Relaxed structures: MgY2Al

In MgY2Al, every Y atom was replaced by Sc, Ni or La. Each began in the structure of MgY2Al, and the atoms and the lattice relaxed within its symmetry.

MgY2Al (Fm-3m), relaxed in WC (Quantum ESPRESSO):
{"group": "Fm-3m", "cell": {"a": 7.285}, "sites": [["Al", "4b", 0, 0, 0.5], ["Mg", "4a", 0, 0, 0], ["Y", "8c", 0.25, 0.25, 0.25]]}

MgY2Al (Fm-3m), relaxed in OFR2 (VASP):
{"group": "Fm-3m", "cell": {"a": 7.304}, "sites": [["Al", "4b", 0, 0, 0.5], ["Mg", "4a", 0, 0, 0], ["Y", "8c", 0.25, 0.25, 0.25]]}

MgY2Al (Fm-3m), relaxed in rSCAN (GPAW):
{"group": "Fm-3m", "cell": {"a": 7.363}, "sites": [["Al", "4b", 0, 0, 0.5], ["Mg", "4a", 0, 0, 0], ["Y", "8c", 0.25, 0.25, 0.25]]}

MgY2Al (Fm-3m), relaxed in HSE06 (our DFT code):
{"group": "Fm-3m", "cell": {"a": 7.357}, "sites": [["Al", "4b", 0, 0, 0.5], ["Mg", "4a", 0, 0, 0], ["Y", "8c", 0.25, 0.25, 0.25]]}

MgY2Al (Fm-3m), relaxed in AM05 (SIESTA):
{"group": "Fm-3m", "cell": {"a": 7.306}, "sites": [["Al", "4b", 0, 0, 0.5], ["Mg", "4a", 0, 0, 0], ["Y", "8c", 0.25, 0.25, 0.25]]}

MgSc2Al (Fm-3m), relaxed in WC (Quantum ESPRESSO):
{"group": "Fm-3m", "cell": {"a": 6.869}, "sites": [["Al", "4b", 0, 0, 0.5], ["Mg", "4a", 0, 0, 0], ["Sc", "8c", 0.25, 0.25, 0.25]]}

MgSc2Al (Fm-3m), relaxed in OFR2 (VASP):
{"group": "Fm-3m", "cell": {"a": 6.887}, "sites": [["Al", "4b", 0, 0, 0.5], ["Mg", "4a", 0, 0, 0], ["Sc", "8c", 0.25, 0.25, 0.25]]}

MgSc2Al (Fm-3m), relaxed in rSCAN (GPAW):
{"group": "Fm-3m", "cell": {"a": 6.926}, "sites": [["Al", "4b", 0, 0, 0.5], ["Mg", "4a", 0, 0, 0], ["Sc", "8c", 0.25, 0.25, 0.25]]}

MgSc2Al (Fm-3m), relaxed in HSE06 (our DFT code):
{"group": "Fm-3m", "cell": {"a": 6.921}, "sites": [["Al", "4b", 0, 0, 0.5], ["Mg", "4a", 0, 0, 0], ["Sc", "8c", 0.25, 0.25, 0.25]]}

MgSc2Al (Fm-3m), relaxed in AM05 (SIESTA):
{"group": "Fm-3m", "cell": {"a": 6.897}, "sites": [["Al", "4b", 0, 0, 0.5], ["Mg", "4a", 0, 0, 0], ["Sc", "8c", 0.25, 0.25, 0.25]]}

MgNi2Al (Fm-3m), relaxed in WC (Quantum ESPRESSO):
{"group": "Fm-3m", "cell": {"a": 5.853}, "sites": [["Al", "4b", 0, 0, 0.5], ["Mg", "4a", 0, 0, 0], ["Ni", "8c", 0.25, 0.25, 0.25]]}

MgNi2Al (Fm-3m), relaxed in OFR2 (VASP):
{"group": "Fm-3m", "cell": {"a": 5.836}, "sites": [["Al", "4b", 0, 0, 0.5], ["Mg", "4a", 0, 0, 0], ["Ni", "8c", 0.25, 0.25, 0.25]]}

MgNi2Al (Fm-3m), relaxed in rSCAN (GPAW):
{"group": "Fm-3m", "cell": {"a": 5.855}, "sites": [["Al", "4b", 0, 0, 0.5], ["Mg", "4a", 0, 0, 0], ["Ni", "8c", 0.25, 0.25, 0.25]]}

MgNi2Al (Fm-3m), relaxed in AM05 (SIESTA):
{"group": "Fm-3m", "cell": {"a": 5.861}, "sites": [["Al", "4b", 0, 0, 0.5], ["Mg", "4a", 0, 0, 0], ["Ni", "8c", 0.25, 0.25, 0.25]]}

MgLa2Al (Fm-3m), relaxed in WC (Quantum ESPRESSO):
{"group": "Fm-3m", "cell": {"a": 7.64}, "sites": [["Al", "4b", 0, 0, 0.5], ["La", "8c", 0.25, 0.25, 0.25], ["Mg", "4a", 0, 0, 0]]}

MgLa2Al (Fm-3m), relaxed in OFR2 (VASP):
{"group": "Fm-3m", "cell": {"a": 7.678}, "sites": [["Al", "4b", 0, 0, 0.5], ["La", "8c", 0.25, 0.25, 0.25], ["Mg", "4a", 0, 0, 0]]}

MgLa2Al (Fm-3m), relaxed in HSE06 (our DFT code):
{"group": "Fm-3m", "cell": {"a": 7.754}, "sites": [["Al", "4b", 0, 0, 0.5], ["La", "8c", 0.25, 0.25, 0.25], ["Mg", "4a", 0, 0, 0]]}

MgLa2Al (Fm-3m), relaxed in AM05 (SIESTA):
{"group": "Fm-3m", "cell": {"a": 7.666}, "sites": [["Al", "4b", 0, 0, 0.5], ["La", "8c", 0.25, 0.25, 0.25], ["Mg", "4a", 0, 0, 0]]}

MgSc2Al (Fm-3m), held on the lattice of MgY2Al, relaxed in r2SCAN (our DFT code):
{"group": "Fm-3m", "cell": {"a": 7.368}, "sites": [["Al", "4b", 0, 0, 0.5], ["Mg", "4a", 0, 0, 0], ["Sc", "8c", 0.25, 0.25, 0.25]]}

MgSc2Al (Fm-3m), held on the lattice of MgY2Al, relaxed in PBEsol (our DFT code):
{"group": "Fm-3m", "cell": {"a": 7.284}, "sites": [["Al", "4b", 0, 0, 0.5], ["Mg", "4a", 0, 0, 0], ["Sc", "8c", 0.25, 0.25, 0.25]]}

MgSc2Al (Fm-3m), held on the lattice of MgY2Al, relaxed in WC (Quantum ESPRESSO):
{"group": "Fm-3m", "cell": {"a": 7.285}, "sites": [["Al", "4b", 0, 0, 0.5], ["Mg", "4a", 0, 0, 0], ["Sc", "8c", 0.25, 0.25, 0.25]]}

MgSc2Al (Fm-3m), held on the lattice of MgY2Al, relaxed in OFR2 (VASP):
{"group": "Fm-3m", "cell": {"a": 7.304}, "sites": [["Al", "4b", 0, 0, 0.5], ["Mg", "4a", 0, 0, 0], ["Sc", "8c", 0.25, 0.25, 0.25]]}

MgSc2Al (Fm-3m), held on the lattice of MgY2Al, relaxed in rSCAN (GPAW):
{"group": "Fm-3m", "cell": {"a": 7.363}, "sites": [["Al", "4b", 0, 0, 0.5], ["Mg", "4a", 0, 0, 0], ["Sc", "8c", 0.25, 0.25, 0.25]]}

MgSc2Al (Fm-3m), held on the lattice of MgY2Al, relaxed in HSE06 (our DFT code):
{"group": "Fm-3m", "cell": {"a": 7.357}, "sites": [["Al", "4b", 0, 0, 0.5], ["Mg", "4a", 0, 0, 0], ["Sc", "8c", 0.25, 0.25, 0.25]]}

MgSc2Al (Fm-3m), held on the lattice of MgY2Al, relaxed in AM05 (SIESTA):
{"group": "Fm-3m", "cell": {"a": 7.306}, "sites": [["Al", "4b", 0, 0, 0.5], ["Mg", "4a", 0, 0, 0], ["Sc", "8c", 0.25, 0.25, 0.25]]}
